Relaxed structures: WMoS2Se2

Sheets with different numbers of (100) layers were taken from layered WMoS2Se2, stacked as in the bulk. Indices refer to the conventional cell of the ordered crystal (Cm). Each sheet stands free in vacuum, and its atoms and in-plane lattice relaxed.

WMoS2Se2 (Cm), relaxed in PBE+D3(BJ) (GPAW):
{"group": "Cm", "cell": {"a": 12.517, "b": 3.219, "c": 5.559, "beta": 97.38}, "sites": [["Mo", "2a", 0.4988, 0.5, 0.9984], ["S", "2a", 0.1217, 0.5, 0.8689], ["S", "2a", 0.3765, 0.5, 0.2974], ["Se", "2a", 0.1378, 0, 0.3717], ["Se", "2a", 0.3599, 0, 0.794], ["W", "2a", 0.4993, 0, 0.5009]]}

WMoS2Se2 (Cm), relaxed in LDA (SIESTA):
{"group": "Cm", "cell": {"a": 12.506, "b": 3.208, "c": 5.531, "beta": 97.1}, "sites": [["Mo", "2a", 0.4988, 0.5, 0.9983], ["S", "2a", 0.1207, 0.5, 0.8671], ["S", "2a", 0.3776, 0.5, 0.2995], ["Se", "2a", 0.139, 0, 0.3703], ["Se", "2a", 0.3586, 0, 0.7953], ["W", "2a", 0.4993, 0, 0.5009]]}

A sheet of WMoS2Se2 (Cm), 1 layer, relaxed in PBE+D3(BJ) (GPAW):
6
Lattice="5.5619 0 0 0 3.2186 0 0 0 16.4548" pbc="T T F"
Se 3.711 0 6.497
S 0.929 1.609 6.699
Mo 0.005 0 8.227
W 2.776 1.609 8.224
S 3.707 0 9.751
Se 0.924 1.609 9.955

A sheet of WMoS2Se2 (Cm), 1 layer, relaxed in LDA (SIESTA):
6
Lattice="5.5215 0 0 0 3.2017 0 0 0 16.4548" pbc="T T F"
Se 3.686 0 6.484
S 0.924 1.601 6.713
Mo 0.006 0 8.226
W 2.756 1.601 8.225
S 3.677 0 9.736
Se 0.915 1.601 9.967

A sheet of WMoS2Se2 (Cm), 2 layers, relaxed in PBE+D3(BJ) (GPAW):
12
Lattice="5.5599 0 0 0 3.2185 0 0 0 22.6704" pbc="T T F"
Se 3.706 0 6.487
S 0.927 1.609 6.686
Mo 0.004 0 8.212
W 2.771 1.609 8.213
S 3.707 0 9.736
Se 0.916 1.609 9.941
Se 2.918 1.609 12.728
S 0.127 0 12.93
W 1.977 0 14.448
Mo 4.768 1.609 14.457
S 2.907 1.609 15.977
Se 0.128 0 16.183

A sheet of WMoS2Se2 (Cm), 2 layers, relaxed in LDA (SIESTA):
12
Lattice="5.526 0 0 0 3.2046 0 0 0 22.6704" pbc="T T F"
Se 3.68 0 6.494
S 0.918 1.602 6.72
Mo 5.525 0 8.23
W 2.75 1.602 8.234
S 3.677 0 9.741
Se 0.903 1.602 9.974
Se 2.908 1.602 12.695
S 0.132 0 12.923
W 1.97 0 14.428
Mo 4.746 1.602 14.439
S 2.891 1.602 15.941
Se 0.131 0 16.176

A sheet of WMoS2Se2 (Cm), 3 layers, relaxed in PBE+D3(BJ) (GPAW):
18
Lattice="5.5591 0 0 0 3.2183 0 0 0 28.886" pbc="T T F"
Se 3.705 0 6.48
S 0.927 1.609 6.679
Mo 0.004 0 8.206
W 2.772 1.609 8.207
S 3.707 0 9.73
Se 0.916 1.609 9.934
Se 2.913 1.609 12.717
S 0.125 0 12.917
W 1.973 0 14.437
Mo 4.766 1.609 14.443
S 2.907 1.609 15.962
Se 0.12 0 16.169
Se 2.118 0 18.95
S 4.886 1.609 19.152
Mo 3.968 0 20.679
W 1.177 1.609 20.67
S 2.107 0 22.199
Se 4.887 1.609 22.405

A sheet of WMoS2Se2 (Cm), 3 layers, relaxed in LDA (SIESTA):
18
Lattice="5.5279 0 0 0 3.2054 0 0 0 28.886" pbc="T T F"
Se 3.686 0 6.497
S 0.924 1.603 6.723
Mo 0.005 0 8.233
W 2.756 1.603 8.237
S 3.683 0 9.744
Se 0.909 1.603 9.976
Se 2.9 1.603 12.704
S 0.125 0 12.93
W 1.962 0 14.438
Mo 4.74 1.603 14.443
S 2.887 1.603 15.948
Se 0.117 0 16.184
Se 2.11 0 18.908
S 4.86 1.603 19.136
W 1.171 1.603 20.641
Mo 3.947 0 20.652
S 2.092 0 22.154
Se 4.859 1.603 22.389
